Relaxed structures: AuCu2Bi3

The amount of Li in AuCu2Bi3 was varied, by putting it in place of one Cu atom (next to 2 Au and 6 Bi) in cells of 36 and 12 atoms. In each cell the atoms and the lattice relaxed.

AuCu2Bi3 (P-3m1), relaxed in PBEsol (VASP):
{"group": "P-3m1", "cell": {"a": 4.434, "c": 15.64}, "sites": [["Au", "2c", 0, 0, 0.3298], ["Bi", "2d", "1/3", "2/3", 0.0808], ["Bi", "2d", "1/3", "2/3", 0.422], ["Bi", "2d", "1/3", "2/3", 0.7621], ["Cu", "1a", 0, 0, 0], ["Cu", "1b", 0, 0, 0.5], ["Cu", "2c", 0, 0, 0.1593]]}

AuCu2Bi3 (P-3m1), relaxed in LDA (GPAW):
{"group": "P-3m1", "cell": {"a": 4.384, "c": 15.535}, "sites": [["Au", "2c", 0, 0, 0.3295], ["Bi", "2d", "1/3", "2/3", 0.0804], ["Bi", "2d", "1/3", "2/3", 0.422], ["Bi", "2d", "1/3", "2/3", 0.7627], ["Cu", "1a", 0, 0, 0], ["Cu", "1b", 0, 0, 0.5], ["Cu", "2c", 0, 0, 0.1586]]}

AuCu2Bi3 (P-3m1), relaxed in PBE (CP2K):
{"group": "P-3m1", "cell": {"a": 4.546, "c": 15.937}, "sites": [["Au", "2c", 0, 0, 0.3299], ["Bi", "2d", "1/3", "2/3", 0.0812], ["Bi", "2d", "1/3", "2/3", 0.4216], ["Bi", "2d", "1/3", "2/3", 0.7612], ["Cu", "1a", 0, 0, 0], ["Cu", "1b", 0, 0, 0.5], ["Cu", "2c", 0, 0, 0.1594]]}

Li substituting for Cu (next to 2 Au and 6 Bi) in AuCu2Bi3 (P-3m1), 8.33% Li, relaxed in PBEsol (VASP):
{"group": "P-31m", "cell": {"a": 7.667, "c": 15.724}, "sites": [["Au", "2e", 0, 0, 0.3308], ["Au", "4h", "1/3", "2/3", 0.3292], ["Bi", "6k", 0, 0.3323, 0.761], ["Bi", "6k", 0, 0.3336, 0.0802], ["Bi", "6k", 0, 0.3365, 0.4188], ["Cu", "1a", 0, 0, 0], ["Cu", "2c", "1/3", "2/3", 0], ["Cu", "2d", "1/3", "2/3", 0.5], ["Cu", "2e", 0, 0, 0.1588], ["Cu", "4h", "1/3", "2/3", 0.1591], ["Li", "1b", 0, 0, 0.5]]}

Li substituting for Cu (next to 2 Au and 6 Bi) in AuCu2Bi3 (P-3m1), 8.33% Li, relaxed in PBE (CP2K):
{"group": "P-31m", "cell": {"a": 7.855, "c": 16.039}, "sites": [["Au", "2e", 0, 0, 0.3313], ["Au", "4h", "1/3", "2/3", 0.3295], ["Bi", "6k", 0, 0.332, 0.7598], ["Bi", "6k", 0, 0.3337, 0.0807], ["Bi", "6k", 0, 0.3369, 0.4184], ["Cu", "1a", 0, 0, 0], ["Cu", "2c", "1/3", "2/3", 0], ["Cu", "2d", "1/3", "2/3", 0.5], ["Cu", "2e", 0, 0, 0.159], ["Cu", "4h", "1/3", "2/3", 0.1596], ["Li", "1b", 0, 0, 0.5]]}

Li substituting for Cu (next to 2 Au and 6 Bi) in AuCu2Bi3 (P-3m1), 25% Li, relaxed in PBEsol (VASP):
12
Lattice="4.42 0 0 -2.21 3.8278 0 0 0 15.8645" pbc="T T T"
Cu 0 0 0
Bi 0 2.552 1.267
Cu 0 0 2.503
Bi 2.21 1.276 3.751
Au 0 0 5.217
Bi 0 2.552 6.564
Li 0 0 7.932
Bi 2.21 1.276 9.3
Au 0 0 10.648
Bi 0 2.552 12.113
Cu 0 0 13.361
Bi 2.21 1.276 14.597

Li substituting for Cu (next to 2 Au and 6 Bi) in AuCu2Bi3 (P-3m1), 25% Li, relaxed in LDA (GPAW):
12
Lattice="4.3742 0 0 -2.1871 3.7881 0 0 0 15.7247" pbc="T T T"
Cu 0 0 0
Bi 0 2.525 1.251
Cu 0 0 2.473
Bi 2.187 1.263 3.711
Au 0 0 5.169
Bi 0 2.525 6.511
Li 0 0 7.862
Bi 2.187 1.263 9.214
Au 0 0 10.556
Bi 0 2.525 12.013
Cu 0 0 13.252
Bi 2.187 1.263 14.473

Li substituting for Cu (next to 2 Au and 6 Bi) in AuCu2Bi3 (P-3m1), 25% Li, relaxed in LAK (VASP):
12
Lattice="4.5726 0 0 -2.2863 3.96 0 0 0 16.525" pbc="T T T"
Cu 0 0 0
Bi 0 2.64 1.364
Cu 0 0 2.619
Bi 2.286 1.32 3.887
Au 0 0 5.473
Bi 0 2.64 6.953
Li 0 0 8.263
Bi 2.286 1.32 9.572
Au 0 0 11.052
Bi 0 2.64 12.638
Cu 0 0 13.906
Bi 2.286 1.32 15.161

Li substituting for Cu (next to 2 Au and 6 Bi) in AuCu2Bi3 (P-3m1), 25% Li, relaxed in PBE (CP2K):
12
Lattice="4.5311 0 0 -2.2656 3.9241 0 0 0 16.1679" pbc="T T T"
Cu 0 0 0
Bi 0 2.616 1.302
Cu 0 0 2.564
Bi 2.266 1.308 3.849
Au 0 0 5.329
Bi 0 2.616 6.68
Li 0 0 8.084
Bi 2.266 1.308 9.488
Au 0 0 10.839
Bi 0 2.616 12.319
Cu 0 0 13.604
Bi 2.266 1.308 14.866
